Computed properties of TiFeCl6 (R3)

The starting structure is that of FeCl3 (R-3), with 1/2 of the Fe replaced by Ti in one ordered arrangement.

Our DFT code relaxed the cell in rVV10, with our DFT code's soft PAW datasets, plane waves to 420 eV, Gaussian smearing of 0.02 eV. That geometry also served for the hybrid PBE0 (our DFT code). A copy was also relaxed with r2SCAN+rVV10 (our DFT code) and LDA (GPAW).

Computing times, on virtual CPUs of a shared Intel Xeon (Granite Rapids) server
Method | k-points | One run
rVV10 (our DFT code) | 5×5×5 | 77 s on 2 CPUs
LDA (GPAW) | 5×5×5 | not given
r2SCAN+rVV10 (our DFT code) | 5×5×5 | 2.4 min on 2 CPUs
PBE0 (our DFT code) | 3×3×3 | 5.2 min on 1 CPU
One run is the wall time to compute the 8-atom cell from scratch, at fixed geometry with those k-points, plus any analysis of its bands, orbitals and charges, which differs between methods.

The spins were started parallel, and another order may lie lower. The geometry comes from the rVV10 functional, which tends to make lattice constants too large, by up to about 3%.

The crystal is trigonal (R3). Its primitive cell in fractional coordinates:
a, b, c = 6.717, 6.717, 6.717 Å; α, β, γ = 54.08°, 54.08°, 54.08°
Cl 0.9107 0.5733 0.2747
Cl 0.2747 0.9107 0.5733
Cl 0.4345 0.7363 0.0702
Cl 0.7363 0.0702 0.4345
Cl 0.0702 0.4345 0.7363
Cl 0.5733 0.2747 0.9107
Ti 0.6666 0.6666 0.6666
Fe 0.3336 0.3336 0.3336

Ti has 6 Cl at 2.38 Å; Fe has 6 Cl at 2.45 to 2.46 Å.

Property | rVV10 | PBE0 | r2SCAN+rVV10 | LDA
Band gap (eV) | 0.20 | 2.54 | 0.00 | 0.00
Formation energy (eV/atom) | −1.440 | n/a | −1.607 | −1.427
Spin moment per atom (μB) | 0.50 | 0.50 | 0.50 | 0.50
Volume per atom (Å³) | 23.08 | n/a | 22.84 | 20.56

The rVV10 gap is so narrow that the bands may be crossed or inverted. Local-orbital LDA in the program CP2K has no result, as it didn't converge within the allowed steps.